Relaxed structures: HfPtSi

In HfPtSi, one Si atom in 8 was replaced by Al or In. All runs used one cell of 24 atoms, in which the atoms and the lattice relaxed.

HfPtSi (Pnma), relaxed in PBE (VASP):
{"group": "Pnma", "cell": {"a": 6.595, "b": 3.9, "c": 7.571}, "sites": [["Hf", "4c", 0.0256, 0.25, 0.1768], ["Pt", "4c", 0.1458, 0.25, 0.5652], ["Si", "4c", 0.2391, 0.75, 0.3773]]}

HfPtSi (Pnma), relaxed in SCAN (VASP):
{"group": "Pnma", "cell": {"a": 6.502, "b": 3.861, "c": 7.43}, "sites": [["Hf", "4c", 0.0236, 0.25, 0.1768], ["Pt", "4c", 0.1454, 0.25, 0.5661], ["Si", "4c", 0.2369, 0.75, 0.3794]]}

Al substituting for Si in HfPtSi (Pnma), 1 in 8, relaxed in PBE (VASP):
24
Lattice="-6.6042 3.9143 -0.0006 6.6042 3.9143 0.0006 -0.0007 -3.9143 -7.5894" pbc="T T T"
Pt -2.306 0.979 -7.098
Pt 4.277 0.979 -7.085
Al -4.834 0.979 -6.672
Si 1.723 0.979 -6.666
Hf -0.184 -0.969 -6.24
Hf -0.184 2.927 -6.24
Hf 3.145 2.905 -5.126
Hf -3.459 2.966 -5.127
Si -1.582 0.979 -4.726
Si 5.05 0.979 -4.715
Pt 0.976 0.979 -4.292
Pt 0.963 4.893 -4.281
Pt -0.976 -0.977 -3.294
Pt -0.976 2.935 -3.294
Si -5.032 2.932 -2.866
Si 1.573 2.94 -2.865
Hf -3.135 0.979 -2.462
Hf 3.461 0.979 -2.437
Hf 0.148 0.979 -1.37
Hf 0.169 4.893 -1.354
Si -1.743 2.935 -0.929
Si 4.862 2.936 -0.929
Pt -4.275 2.906 -0.503
Pt 2.329 2.966 -0.502

In substituting for Si in HfPtSi (Pnma), 1 in 8, relaxed in PBE (VASP):
24
Lattice="-6.6327 3.9489 0.0133 6.6327 3.9489 -0.0133 0.0154 -3.9489 -7.6382" pbc="T T T"
Pt -2.21 0.987 -7.168
Pt 4.339 0.987 -7.129
In -4.89 0.987 -6.676
Si 1.754 0.987 -6.707
Hf -0.2 -0.917 -6.25
Hf -0.2 2.891 -6.25
Hf 3.188 2.891 -5.159
Hf -3.444 3.032 -5.146
Si 5.1 0.987 -4.754
Si -1.621 0.987 -4.747
Pt 0.972 0.987 -4.315
Pt 0.913 4.936 -4.162
Pt -0.986 -0.97 -3.3
Pt -0.986 2.944 -3.3
Si -5.034 2.972 -2.899
Si 1.599 2.951 -2.913
Hf -3.145 0.987 -2.481
Hf 3.491 0.987 -2.47
Hf 0.133 0.987 -1.436
Hf 0.173 4.936 -1.357
Si -1.744 2.948 -0.931
Si 4.889 2.975 -0.944
Pt -4.27 2.855 -0.575
Pt 2.363 3.068 -0.589

In substituting for Si in HfPtSi (Pnma), 1 in 8, relaxed in SCAN (VASP):
24
Lattice="-6.5402 3.9096 0.0112 6.5402 3.9096 -0.0112 0.013 -3.9096 -7.4921" pbc="T T T"
Pt -2.157 0.977 -7.021
Pt 4.263 0.977 -6.982
In -4.806 0.977 -6.563
Si 1.743 0.977 -6.593
Hf -0.179 -0.918 -6.13
Hf -0.179 2.873 -6.13
Hf 3.156 2.872 -5.066
Hf -3.384 2.992 -5.054
Si -1.573 0.977 -4.64
Si 5.034 0.977 -4.643
Pt 0.955 0.977 -4.242
Pt 0.894 4.887 -4.086
Pt -0.969 -0.962 -3.229
Pt -0.969 2.917 -3.229
Si -4.982 2.946 -2.865
Si 1.559 2.918 -2.876
Hf -3.118 0.977 -2.437
Hf 3.428 0.977 -2.419
Hf 0.116 0.977 -1.402
Hf 0.159 4.887 -1.331
Si -1.74 2.916 -0.895
Si 4.8 2.949 -0.906
Pt -4.219 2.828 -0.578
Pt 2.321 3.037 -0.589
